Relaxed structures: VTa2Nb2

In VTa2Nb2, a fraction x of the V atoms was replaced by Hf. Every composition used one cell of 10 atoms with 2 of these sites, and the atoms and the lattice relaxed.

VTa2Nb2 (P-1), relaxed in PBEsol (our DFT code):
{"group": "P-1", "cell": {"a": 2.817, "b": 4.553, "c": 6.969, "alpha": 109.03, "beta": 97.51, "gamma": 90.16}, "sites": [["Nb", "2i", 0.3918, 0.596, 0.1937], ["Ta", "2i", 0.2178, 0.8043, 0.6075], ["V", "1a", 0, 0, 0]]}

VTa2Nb2 (P-1), relaxed in optPBE-vdW (VASP):
{"group": "P-1", "cell": {"a": 2.858, "b": 4.612, "c": 7.052, "alpha": 109.01, "beta": 97.49, "gamma": 90.11}, "sites": [["Nb", "2i", 0.3897, 0.596, 0.1936], ["Ta", "2i", 0.2177, 0.8044, 0.6076], ["V", "1a", 0, 0, 0]]}

VTa2Nb2 (P-1), relaxed in r2SCAN (our DFT code):
{"group": "P-1", "cell": {"a": 2.845, "b": 4.589, "c": 7.005, "alpha": 71.19, "beta": 82.38, "gamma": 89.92}, "sites": [["Nb", "2i", 0.3909, 0.5973, 0.8066], ["Ta", "2i", 0.2207, 0.8035, 0.3927], ["V", "1a", 0, 0, 0]]}

VTa2Nb2 (P-1), relaxed in HSE06 (our DFT code) (doubtful: this method may have relaxed the cell to another structure than the given one):
{"group": "P-1", "cell": {"a": 2.876, "b": 4.664, "c": 6.801, "alpha": 70.61, "beta": 83.69, "gamma": 89.84}, "sites": [["Nb", "2i", 0.3831, 0.6004, 0.8094], ["Ta", "2i", 0.2258, 0.803, 0.3896], ["V", "1a", 0, 0, 0]]}

VTa2Nb2 (P-1), relaxed in HISS (our DFT code) (doubtful: this method may have relaxed the cell to another structure than the given one):
{"group": "P-1", "cell": {"a": 2.884, "b": 4.708, "c": 6.733, "alpha": 70.61, "beta": 84.53, "gamma": 89.75}, "sites": [["Nb", "2i", 0.3819, 0.6071, 0.8096], ["Ta", "2i", 0.2213, 0.8009, 0.3882], ["V", "1a", 0, 0, 0]]}

HfVTa4Nb4 (P-1), relaxed in optPBE-vdW (VASP):
{"group": "P-1", "cell": {"a": 5.487, "b": 5.498, "c": 7.235, "alpha": 69.55, "beta": 78.27, "gamma": 63.04}, "sites": [["Hf", "1a", 0, 0, 0], ["Nb", "2i", 0.1059, 0.5107, 0.8013], ["Nb", "2i", 0.4118, 0.0065, 0.1965], ["Ta", "2i", 0.2122, 0.9929, 0.5921], ["Ta", "2i", 0.2927, 0.5115, 0.3923], ["V", "1e", 0.5, 0.5, 0]]}

HfVTa4Nb4 (P-1), relaxed in r2SCAN (our DFT code):
{"group": "P-1", "cell": {"a": 5.467, "b": 5.474, "c": 7.197, "alpha": 69.57, "beta": 78.21, "gamma": 63.04}, "sites": [["Hf", "1a", 0, 0, 0], ["Nb", "2i", 0.1058, 0.511, 0.8013], ["Nb", "2i", 0.4123, 0.0064, 0.1965], ["Ta", "2i", 0.2137, 0.9912, 0.5919], ["Ta", "2i", 0.2913, 0.5125, 0.3929], ["V", "1e", 0.5, 0.5, 0]]}

HfVTa4Nb4 (P-1), relaxed in HSE06 (our DFT code):
{"group": "P-1", "cell": {"a": 5.493, "b": 5.51, "c": 7.103, "alpha": 69.91, "beta": 78.0, "gamma": 63.07}, "sites": [["Hf", "1a", 0, 0, 0], ["Nb", "2i", 0.1093, 0.5096, 0.8044], ["Nb", "2i", 0.4144, 0.0101, 0.1934], ["Ta", "2i", 0.2198, 0.9859, 0.5884], ["Ta", "2i", 0.2885, 0.5166, 0.3919], ["V", "1e", 0.5, 0.5, 0]]}

HfVTa4Nb4 (P-1), relaxed in HISS (our DFT code):
{"group": "P-1", "cell": {"a": 5.502, "b": 5.526, "c": 7.083, "alpha": 70.4, "beta": 77.9, "gamma": 63.06}, "sites": [["Hf", "1a", 0, 0, 0], ["Nb", "2i", 0.1125, 0.5076, 0.8049], ["Nb", "2i", 0.4149, 0.0129, 0.1921], ["Ta", "2i", 0.2203, 0.9869, 0.5843], ["Ta", "2i", 0.2873, 0.5184, 0.3922], ["V", "1e", 0.5, 0.5, 0]]}

HfTa2Nb2 (P-1), relaxed in PBEsol (our DFT code):
{"group": "P-1", "cell": {"a": 2.9, "b": 4.644, "c": 7.232, "alpha": 108.62, "beta": 97.72, "gamma": 90.09}, "sites": [["Hf", "1a", 0, 0, 0], ["Nb", "2i", 0.4305, 0.6018, 0.204], ["Ta", "2i", 0.2253, 0.796, 0.5931]]}

HfTa2Nb2 (P-1), relaxed in r2SCAN (our DFT code):
{"group": "P-1", "cell": {"a": 2.932, "b": 4.689, "c": 7.285, "alpha": 71.33, "beta": 82.37, "gamma": 89.89}, "sites": [["Hf", "1a", 0, 0, 0], ["Nb", "2i", 0.4333, 0.6018, 0.7961], ["Ta", "2i", 0.2317, 0.7962, 0.408]]}

HfTa2Nb2 (P-1), relaxed in HSE06 (our DFT code):
{"group": "P-1", "cell": {"a": 2.94, "b": 4.687, "c": 7.274, "alpha": 108.54, "beta": 97.38, "gamma": 90.06}, "sites": [["Hf", "1a", 0, 0, 0], ["Nb", "2i", 0.4343, 0.6014, 0.2029], ["Ta", "2i", 0.2404, 0.7954, 0.5905]]}

HfTa2Nb2 (P-1), relaxed in HISS (our DFT code):
{"group": "P-1", "cell": {"a": 2.936, "b": 4.708, "c": 7.283, "alpha": 108.8, "beta": 97.2, "gamma": 90.13}, "sites": [["Hf", "1a", 0, 0, 0], ["Nb", "2i", 0.4346, 0.6015, 0.2022], ["Ta", "2i", 0.2426, 0.7941, 0.5885]]}
